Computed properties of ScHfCu2 (Pm)

This crystal was modelled from ScZrCu2 (Pm; itself made from CuZr by substitution) by replacing Zr by Hf. Relaxed with PBEsol (GPAW) in place of PBEsol (Quantum ESPRESSO), this cell has proportions that differ by 8%, so its geometry is uncertain.

PBEsol: plane-wave DFT (Quantum ESPRESSO), gave the structure
r2SCAN: meta-GGA DFT (GPAW), at the PBEsol geometry

Computing times, on virtual CPUs of a shared server
Method | k-points | One run
PBEsol (Quantum ESPRESSO) | 12×8×7 | 2.2 min on 8 CPUs
r2SCAN (GPAW) | 12×8×7 | not given
One run is the wall time to compute the 4-atom cell from scratch, at fixed geometry with those k-points, plus any analysis of its bands, orbitals and charges, which differs between methods.

The density of states is a broadened average over interpolated bands, and can be 20% or more from the value at the Fermi level itself. The Fermi velocity is from interpolated bands, which at times puts it 10 to 20% too low.

data_ScHfCu2
_symmetry_space_group_name_H-M 'Pm'
_symmetry_Int_Tables_number 6
_cell_length_a 3.222
_cell_length_b 4.28
_cell_length_c 4.845
_cell_angle_alpha 90
_cell_angle_beta 97.77
_cell_angle_gamma 90
loop_
_atom_site_label
_atom_site_fract_x
_atom_site_fract_y
_atom_site_fract_z
Sc1 0.9181 0.5 0.2202
Cu1 0.5351 0.5 0.6685
Cu2 0.4613 0 0.3341
Hf1 0.0855 0 0.7772

Property | Method and value
Formation energy (eV/atom) | PBEsol gives −0.192
Volume per atom (Å³) | PBEsol gives 16.55
Density of states at E_F (states/eV per atom) | PBEsol gives 0.68, r2SCAN gives 0.54
Mean Fermi velocity (10⁵ m/s) | PBEsol gives 2.4, r2SCAN gives 3.0

It has no band gap in PBEsol. Local-orbital vdW-DF-C09 in the program SIESTA has no result, as it relaxes the parent to another structure. The machine-learned potential MACE-MPA-0 has no result, as it relaxes the parent to another structure.

PBEsol in the program GPAW relaxes the crystal into a higher symmetry, or very nearly so.